Relaxed structures: Ta3Nb3AsP5

One point defect at a time was put into Ta3Nb3AsP5: P vacancy (next to 2 Nb and 4 Ta); Ta vacancy (site 1 of 3); P-on-Ta antisite (site 1 of 3). The perfect cell has 36 atoms. Its lattice was held, and the atoms relaxed.

Ta3Nb3AsP5 (Cm), relaxed in r2SCAN (VASP):
{"group": "Cm", "cell": {"a": 11.957, "b": 3.351, "c": 10.047, "beta": 106.22}, "sites": [["As", "2a", 0.0833, 0, 0.3609], ["Nb", "2a", 0.2485, 0.5, 0.7508], ["Nb", "2a", 0.2555, 0.5, 0.4177], ["Nb", "2a", 0.4979, 0, 0.5051], ["P", "2a", 0.0817, 0, 0.6959], ["P", "2a", 0.0833, 0, 0.026], ["P", "2a", 0.3316, 0, 0.9431], ["P", "2a", 0.3318, 0, 0.613], ["P", "2a", 0.3352, 0, 0.2765], ["Ta", "2a", 0.25, 0.5, 0.0832], ["Ta", "2a", 0.4978, 0, 0.1598], ["Ta", "2a", 0.4991, 0, 0.8332]]}

A neutral P vacancy (next to 2 Nb and 4 Ta) in Ta3Nb3AsP5 (Cm), 36-atom cell, relaxed in r2SCAN (VASP):
35
Lattice="5.9785 -5.0269 0.0028 5.9785 5.0269 0.0028 -2.8101 0 9.6456" pbc="T T T"
P 6.931 -1.676 0.244
P 0.89 -0.027 0.241
P 6.869 1.702 0.244
Ta 2.755 -1.676 0.789
Ta 8.717 0.025 0.825
Ta 2.738 1.65 0.822
Ta 5.504 -3.351 1.542
Ta 5.504 0 1.542
Ta 5.488 3.351 1.511
P 3.23 3.351 2.633
P 3.224 -3.35 2.664
P 3.224 -0.001 2.664
As 5.963 -1.676 3.488
As -0.013 -0.011 3.467
As 5.965 1.687 3.47
Nb 1.886 -1.676 4.032
Nb 7.868 -0.006 4.039
Nb 1.889 1.681 4.036
Nb 4.539 -3.35 4.874
Nb 4.539 -0.001 4.874
Nb 4.524 3.351 4.865
P 2.243 -0.003 5.918
P 8.221 1.678 5.921
P 8.222 -1.676 5.973
P 5.024 -1.676 6.748
P -0.962 0.007 6.708
P 5.016 1.669 6.71
Nb 6.844 0.022 7.249
Nb 0.865 1.654 7.246
Nb 0.862 -1.676 7.26
Ta 3.619 -3.355 8.041
Ta 3.619 0.003 8.041
Ta 3.672 3.351 8.033
P 1.307 0.039 9.107
P 7.286 1.636 9.11

A neutral P vacancy (next to 2 Nb and 4 Ta) in Ta3Nb3AsP5 (Cm), 36-atom cell, relaxed in PBEsol (VASP):
35
Lattice="5.9083 -5.0036 -0.009 5.9083 5.0036 -0.009 -2.7961 0 9.6023" pbc="T T T"
P 6.846 -1.668 0.229
P 0.884 -0.024 0.234
P 6.792 1.692 0.225
Ta 2.725 -1.668 0.786
Ta 8.62 0.016 0.802
Ta 2.712 1.652 0.811
Ta 5.44 -3.334 1.526
Ta 5.44 -0.002 1.526
Ta 5.412 3.336 1.476
P 3.176 -3.336 2.649
P 3.176 0 2.649
P 3.178 3.336 2.628
As -0.028 -0.014 3.445
As 5.88 1.682 3.436
As 5.878 -1.668 3.46
Nb 1.855 -1.668 4.012
Nb 7.766 -0.003 4.005
Nb 1.858 1.671 4.014
Nb 4.478 -3.336 4.841
Nb 4.478 0 4.841
Nb 4.466 3.336 4.836
P 8.111 -1.668 5.914
P 2.198 0.001 5.883
P 8.107 1.667 5.874
P 4.95 -1.668 6.695
P -0.96 0.009 6.675
P 4.948 1.659 6.666
Nb 0.84 -1.668 7.219
Nb 6.758 0.01 7.211
Nb 0.849 1.658 7.22
Ta 3.567 -3.338 7.993
Ta 3.567 0.002 7.993
Ta 3.611 3.336 7.983
P 7.179 1.638 9.045
P 1.271 0.03 9.054

A neutral Ta vacancy (site 1 of 3) in Ta3Nb3AsP5 (Cm), 36-atom cell, spin-polarized, relaxed in r2SCAN (VASP):
35
Lattice="5.9785 -5.0269 0.0028 5.9785 5.0269 0.0028 -2.8101 0 9.6456" pbc="T T T"
P 6.925 -1.676 0.248
P 0.892 0.027 0.273
P 6.871 1.648 0.276
Ta 2.728 -1.676 0.736
Ta 8.728 -0.01 0.803
Ta 2.749 1.685 0.8
Ta 5.519 -3.321 1.547
Ta 5.519 -0.031 1.547
P 3.214 -3.326 2.643
P 3.214 -0.025 2.643
P 3.26 3.351 2.706
As -0.047 -0.027 3.403
As 5.932 1.703 3.405
As 5.967 -1.676 3.509
Nb 7.848 0.003 4.033
Nb 1.869 1.673 4.03
Nb 1.835 -1.676 4.094
Nb 4.53 -3.362 4.862
Nb 4.53 0.011 4.862
Nb 4.537 3.351 4.878
P 2.245 0.016 5.92
P 8.224 1.66 5.923
P 2.264 3.351 5.924
P 4.994 -1.676 6.707
P -0.957 0.008 6.712
P 5.021 1.668 6.715
Nb 0.868 -1.676 7.248
Nb 6.842 -0.022 7.26
Nb 0.863 1.698 7.257
Ta 3.638 -3.36 8.047
Ta 3.638 0.009 8.047
Ta 3.641 3.351 8.062
P 1.316 0.016 9.118
P 7.294 1.66 9.12
P 1.387 3.351 9.122

A neutral Ta vacancy (site 1 of 3) in Ta3Nb3AsP5 (Cm), 36-atom cell, spin-polarized, relaxed in PBEsol (VASP):
35
Lattice="5.9083 -5.0036 -0.009 5.9083 5.0036 -0.009 -2.7961 0 9.6023" pbc="T T T"
P 6.845 -1.668 0.229
P 0.864 0.005 0.282
P 6.772 1.663 0.273
Ta 2.695 -1.668 0.736
Ta 8.628 -0.002 0.788
Ta 2.719 1.67 0.797
Ta 5.448 -3.299 1.527
Ta 5.448 -0.037 1.527
P 3.168 -3.306 2.634
P 3.168 -0.029 2.634
P 3.238 3.336 2.684
As 5.843 1.716 3.349
As -0.065 -0.048 3.358
As 5.887 -1.668 3.482
Nb 7.75 0.006 3.992
Nb 1.842 1.662 4.001
Nb 1.811 -1.668 4.066
Nb 4.473 -3.351 4.826
Nb 4.473 0.015 4.826
Nb 4.477 3.336 4.853
P 8.126 -1.668 5.87
P 2.201 0.02 5.884
P 8.109 1.648 5.875
P 4.917 -1.668 6.662
P -0.953 0.01 6.676
P 4.956 1.658 6.667
Nb 0.854 -1.668 7.208
Nb 6.751 -0.028 7.216
Nb 0.843 1.696 7.225
Ta 3.581 -3.351 8.004
Ta 3.581 0.015 8.004
Ta 3.592 3.336 8.003
P 1.275 0.016 9.06
P 7.183 1.652 9.051
P 1.369 3.336 9.102

A neutral P-on-Ta antisite (site 1 of 3) in Ta3Nb3AsP5 (Cm), 36-atom cell, relaxed in r2SCAN (VASP):
36
Lattice="5.9785 -5.0269 0.0028 5.9785 5.0269 0.0028 -2.8101 0 9.6456" pbc="T T T"
P 6.897 -1.676 0.235
P 0.91 0.035 0.227
P 6.889 1.64 0.23
Ta 2.734 -1.676 0.792
Ta 8.712 0.006 0.793
Ta 2.734 1.669 0.79
Ta 5.491 -3.306 1.532
Ta 5.491 -0.045 1.532
P 6.261 3.351 1.716
P 3.239 -3.37 2.648
P 3.239 0.019 2.648
P 3.248 3.351 2.701
As 5.936 -1.676 3.498
As -0.065 0.016 3.488
As 5.914 1.659 3.491
Nb 1.85 -1.676 4.007
Nb 7.835 -0.012 4.029
Nb 1.857 1.688 4.026
Nb 4.497 -3.344 4.878
Nb 4.497 -0.008 4.878
Nb 4.491 3.351 4.897
P 8.187 -1.676 5.915
P 2.207 0 5.904
P 8.185 1.675 5.906
P 4.958 -1.676 6.709
P -0.995 0.006 6.715
P 4.984 1.669 6.717
Nb 0.84 -1.676 7.237
Nb 6.814 -0.022 7.255
Nb 0.835 1.697 7.252
Ta 3.593 -3.34 8.023
Ta 3.593 -0.011 8.023
Ta 3.604 3.351 8
P 1.29 0.014 9.111
P 7.269 1.662 9.114
P 1.361 3.351 9.111

A neutral P-on-Ta antisite (site 1 of 3) in Ta3Nb3AsP5 (Cm), 36-atom cell, relaxed in PBEsol (VASP):
36
Lattice="5.9083 -5.0036 -0.009 5.9083 5.0036 -0.009 -2.7961 0 9.6023" pbc="T T T"
P 6.819 -1.668 0.215
P 0.889 0.03 0.218
P 6.797 1.638 0.209
Ta 2.696 -1.668 0.781
Ta 8.611 0.009 0.778
Ta 2.703 1.659 0.787
Ta 5.43 -3.291 1.515
Ta 5.43 -0.045 1.515
P 6.134 3.336 1.68
P 3.189 -3.346 2.636
P 3.189 0.01 2.636
P 3.238 3.336 2.667
As 5.861 -1.668 3.473
As -0.084 0.013 3.469
As 5.824 1.655 3.46
Nb 1.815 -1.668 3.983
Nb 7.746 -0.008 3.988
Nb 1.837 1.676 3.997
Nb 4.441 -3.328 4.846
Nb 4.441 -0.008 4.846
Nb 4.434 3.336 4.87
P 8.072 -1.668 5.862
P 2.161 0.001 5.864
P 8.07 1.667 5.855
P 4.894 -1.668 6.667
P -0.992 0.013 6.68
P 4.916 1.655 6.671
Nb 0.817 -1.668 7.198
Nb 6.727 -0.022 7.211
Nb 0.818 1.69 7.22
Ta 3.554 3.336 7.949
Ta 3.538 -3.325 7.978
Ta 3.538 -0.011 7.978
P 7.16 1.658 9.047
P 1.251 0.01 9.056
P 1.342 3.336 9.094
